Orthorhombic Pd2GeSb from first principles

This crystal was built from Rh2GeSb (Pmc21) by replacing Rh by Pd.

How was it computed?
Our DFT code relaxed the cell in r2SCAN, with our DFT code's soft PAW datasets, plane waves to 500 eV, Gaussian smearing of 0.1 eV. A copy was also relaxed with PBEsol (our DFT code).

Computing times, on virtual CPUs of a shared AMD EPYC server
Method | k-points | One run
r2SCAN (our DFT code) | 10×6×6 | 2.9 min on 1 CPU
PBEsol (our DFT code) | 10×6×6 | 1.9 min on 1 CPU
TPSS (VASP) | 10×6×6 | not given
HSE06 (our DFT code) | 8×5×5 | 1.7 min on 6 CPUs
HISS+SOC (our DFT code) | 8×5×5 | 9.1 min on 16 CPUs
One run is the wall time to compute the 8-atom cell from scratch, at fixed geometry with those k-points, plus any analysis of its bands, orbitals and charges, which differs between methods.

The resistivity is only the part that phonons cause in a perfect, ordered crystal, by the Boltzmann equation with harmonic phonons and no thermal expansion. In tests, half of 74 compounds measured 1.1 to 2 times r2SCAN's value, or 1.2 to 2.1 times PBEsol's, in part from their defects. A quarter measured more, carbides often several times as much, and a few about a third less than was computed. The mean over directions is the inverse of the mean conductivity, and is near a polycrystal's value.

Where are the atoms?
The crystal is orthorhombic (Pmc21). Its primitive cell in extended XYZ format, in Å:
8
Lattice="3.9121 0 0 0 6.6049 0 0 0 5.732" pbc="T T T"
Ge 0 2.295 1.621
Ge 0 4.31 4.487
Pd 0 0.409 5.706
Pd 0 6.196 2.84
Pd 1.956 3.039 5.723
Pd 1.956 3.566 2.857
Sb 1.956 1.092 3.921
Sb 1.956 5.513 1.055

What does the calculation predict?
Property | r2SCAN | PBEsol
Formation energy (eV/atom) | −0.360 | −0.420
Volume per atom (Å³) | 18.51 | 17.98
Resistivity from phonons at 300 K (mean over directions), in μΩ cm | n/a | 28.9
Bulk modulus (GPa) | n/a | 116

It has no band gap in r2SCAN. It has none in HSE06 or HISS+SOC either.

What is known of its stability?
At 0 K, r2SCAN finds an imaginary vibration in a supercell of 128 atoms, which may only come from too few k-points, though PBEsol finds no imaginary vibration in a supercell of 128 atoms.